Hf2Ti2NbC4N (Imm2)

Hf2Ti2NbC4N was modelled from Hf2Ti2NbN5 (Imm2; itself made from HfN by substitution) by replacing 80% of the N by C in an ordered pattern.

Method
Structure relaxed by r2SCAN in our DFT code. Relaxed separately: PBEsol (our DFT code) and the machine-learned potential SevenNet-0.

Computing times, on virtual CPUs of a shared Intel Xeon (Granite Rapids) server
Method | k-points | One run
r2SCAN (our DFT code) | 10×10×10 | 2.8 min on 4 CPUs
r2SCAN (VASP) | 10×10×10 | not given
PBEsol (our DFT code) | 10×10×10 | 5.5 min on 2 CPUs
r2SCAN+rVV10 (VASP) | 10×10×10 | not given
SevenNet-0 | n/a | under 1 s on 1 CPU
One run is the wall time to compute the 10-atom cell from scratch, at fixed geometry with those k-points, plus any analysis of its bands, orbitals and charges, which differs between methods.

The formation energy's elemental references include diamond-cubic C. The density of states is a broadened average over interpolated bands, and can be 20% or more from the value at the Fermi level itself.

Structure
The crystal is orthorhombic (Imm2). Its primitive cell in fractional coordinates:
a, b, c = 3.173, 4.452, 8.398 Å; α, β, γ = 105.37°, 100.89°, 90°
C 0.9961 0.4961 0.9923
C 0.3994 0.8994 0.7988
C 0.1988 0.6988 0.3976
C 0.6054 0.1054 0.2109
N 0.7987 0.2987 0.5975
Ti 0.4035 0.4035 0.807
Ti 0.198 0.198 0.396
Nb 0.6006 0.6006 0.2012
Hf 0.0005 0.0005 0.0011
Hf 0.7988 0.7988 0.5977

Properties
Formation energy (eV/atom): r2SCAN gives −1.188, PBEsol gives −1.087, SevenNet-0 gives −1.054
Volume per atom (Å³): r2SCAN gives 11.22, PBEsol gives 10.98, SevenNet-0 gives 11.30
Bulk modulus (GPa): SevenNet-0 gives 261
Density of states within 0.4 eV of E_F (states/eV per atom): r2SCAN gives 0.23, PBEsol gives 0.25

It has no band gap in r2SCAN.

Stability
At 0 K, SevenNet-0 finds no imaginary vibration in a supercell of 80 atoms. Its r2SCAN energy of mixing from Hf2Ti2NbN5 and Hf2Ti2NbC5 in the Imm2 structure is −43 meV/atom.